Crystal record: GePb4 (R-3m)

GePb4 was derived from GeSi4 (R-3m; itself made from Si by substitution) by replacing Si by Pb.

How was it computed?
PBEsol: plane-wave DFT (our DFT code), gave the structure
PBE+SOC: plane-wave DFT (VASP), at the PBEsol geometry
MACE-MPA-0: machine-learned potential, relaxed for itself

Computing times, on virtual CPUs of a shared Intel Xeon (Granite Rapids) server
Method | k-points | One run
PBEsol (our DFT code) | 8×8×8 | 2.9 min on 2 CPUs
PBE+SOC (VASP) | 8×8×8 | not given
TPSS (VASP) | 8×8×8 | not given
MACE-MPA-0 | n/a | under 1 s on 1 CPU
One run is the wall time to compute the 10-atom cell from scratch, at fixed geometry with those k-points, plus any analysis of its bands, orbitals and charges, which differs between methods.

A machine-learned potential finds that this structure, once disturbed, distorts and gains at least 188 meV per atom. The density of states is a broadened average over interpolated bands, and can be 20% or more from the value at the Fermi level itself.

Where are the atoms?
The crystal is trigonal (R-3m). Its primitive cell in fractional coordinates:
a, b, c = 4.693, 4.693, 19.73 Å; α, β, γ = 83.17°, 90°, 60°
Pb 0.7279 0.5443 0.1836
Pb 0.3234 0.3533 0.9701
Pb 0.6766 0.6467 0.0299
Pb 0.2721 0.4557 0.8164
Pb 0.5253 0.9494 0.5758
Pb 0.8786 0.2427 0.6359
Pb 0.1214 0.7573 0.3641
Pb 0.4747 0.0506 0.4242
Ge 0.0748 0.8504 0.2244
Ge 0.9252 0.1496 0.7756

What does the calculation predict?
Property | Method and value
Formation energy (eV/atom) | PBEsol gives 0.324, MACE-MPA-0 gives 0.290
Volume per atom (Å³) | PBEsol gives 37.27, MACE-MPA-0 gives 38.13
Bulk modulus (GPa) | PBEsol gives 34, MACE-MPA-0 gives 29
Density of states at E_F (states/eV per atom) | PBEsol gives 0.29, PBE+SOC gives 0.20
Shear modulus (GPa) | PBEsol gives 10, MACE-MPA-0 gives 6
Highest phonon at Γ (cm⁻¹) | PBEsol gives 161, MACE-MPA-0 gives 157

It has no band gap in PBEsol, and the states at the Fermi level are mainly Pb p.

What is known of its stability?
At 0 K, PBEsol finds no imaginary vibration at the zone centre. In PBEsol it is unstable against its elements.